Relaxed structures: IF3

Hydrostatic pressure was applied to IF3. The atoms and the lattice relaxed at each pressure.

IF3 (Cmc21), at 1 GPa, relaxed in rVV10 (our DFT code):
{"group": "Cmc2_1", "cell": {"a": 5.284, "b": 7.371, "c": 6.735}, "sites": [["F", "4a", 0, 0.1698, 0.7515], ["F", "4a", 0, 0.17, 0.3615], ["F", "4a", 0, 0.3855, 0.0564], ["I", "4a", 0, 0.1223, 0.0566]]}

IF3 (Cmc21), at 1 GPa, relaxed in LDA (VASP) (doubtful):
{"group": "Cmc2_1", "cell": {"a": 4.985, "b": 7.331, "c": 6.573}, "sites": [["F", "4a", 0, 0.1637, 0.3632], ["F", "4a", 0, 0.1638, 0.75], ["F", "4a", 0, 0.3717, 0.0565], ["I", "4a", 0, 0.1117, 0.0564]]}

IF3 (started in Cmc21), at 1 GPa, relaxed in r2SCAN+D3(BJ) (our DFT code) (doubtful):
{"group": "Cmcm", "cell": {"a": 5.133, "b": 7.692, "c": 6.66}, "sites": [["F", "4c", 0, 0.3672, 0.75], ["F", "8f", 0, 0.1652, 0.0491], ["I", "4c", 0, 0.1221, 0.75]]}

IF3 (Cmc21), at 1 GPa, relaxed in HSE06+D3(BJ) (our DFT code):
{"group": "Cmc2_1", "cell": {"a": 5.297, "b": 7.565, "c": 6.666}, "sites": [["F", "4a", 0, 0.1671, 0.352], ["F", "4a", 0, 0.1687, 0.7608], ["F", "4a", 0, 0.3724, 0.0572], ["I", "4a", 0, 0.1254, 0.056]]}

IF3 (started in Cmc21), at 2 GPa, relaxed in rVV10 (our DFT code):
{"group": "Cmcm", "cell": {"a": 5.219, "b": 7.263, "c": 6.708}, "sites": [["F", "4c", 0, 0.3907, 0.75], ["F", "8f", 0, 0.172, 0.0561], ["I", "4c", 0, 0.1236, 0.75]]}

IF3 (started in Cmc21), at 2 GPa, relaxed in LDA (VASP) (doubtful):
{"group": "Cmcm", "cell": {"a": 4.919, "b": 7.255, "c": 6.552}, "sites": [["F", "4c", 0, 0.3757, 0.75], ["F", "8f", 0, 0.1654, 0.0574], ["I", "4c", 0, 0.1129, 0.75]]}

IF3 (started in Cmc21), at 2 GPa, relaxed in r2SCAN+D3(BJ) (our DFT code) (doubtful):
{"group": "Cmcm", "cell": {"a": 5.049, "b": 7.579, "c": 6.627}, "sites": [["F", "4c", 0, 0.3718, 0.75], ["F", "8f", 0, 0.1669, 0.0506], ["I", "4c", 0, 0.123, 0.75]]}

IF3 (started in Cmc21), at 2 GPa, relaxed in HSE06+D3(BJ) (our DFT code):
{"group": "Cmcm", "cell": {"a": 5.204, "b": 7.431, "c": 6.626}, "sites": [["F", "4c", 0, 0.3778, 0.75], ["F", "8f", 0, 0.1699, 0.0476], ["I", "4c", 0, 0.1262, 0.75]]}

IF3 (Cmc21), at 4 GPa, relaxed in rVV10 (our DFT code):
{"group": "Cmc2_1", "cell": {"a": 5.131, "b": 7.095, "c": 6.663}, "sites": [["F", "4a", 0, 0.1752, 0.3643], ["F", "4a", 0, 0.1755, 0.7487], ["F", "4a", 0, 0.3986, 0.0566], ["I", "4a", 0, 0.1253, 0.0564]]}

IF3 (started in Cmc21), at 4 GPa, relaxed in LDA (VASP) (doubtful):
{"group": "Cmcm", "cell": {"a": 4.82, "b": 7.141, "c": 6.515}, "sites": [["F", "4c", 0, 0.3817, 0.75], ["F", "8f", 0, 0.1679, 0.0586], ["I", "4c", 0, 0.1149, 0.75]]}

IF3 (Cmc21), at 4 GPa, relaxed in r2SCAN+D3(BJ) (our DFT code) (doubtful: it relaxed to a cell whose proportions differ from the given one's by over 8%):
{"group": "Cmc2_1", "cell": {"a": 4.938, "b": 7.413, "c": 6.575}, "sites": [["F", "4a", 0, 0.1694, 0.7536], ["F", "4a", 0, 0.1695, 0.3594], ["F", "4a", 0, 0.3785, 0.0564], ["I", "4a", 0, 0.1242, 0.0565]]}

IF3 (Cmc21), at 4 GPa, relaxed in HSE06+D3(BJ) (our DFT code):
{"group": "Cmc2_1", "cell": {"a": 5.08, "b": 7.246, "c": 6.566}, "sites": [["F", "4a", 0, 0.1723, 0.3569], ["F", "4a", 0, 0.1731, 0.7561], ["F", "4a", 0, 0.3854, 0.0568], ["I", "4a", 0, 0.1274, 0.0563]]}
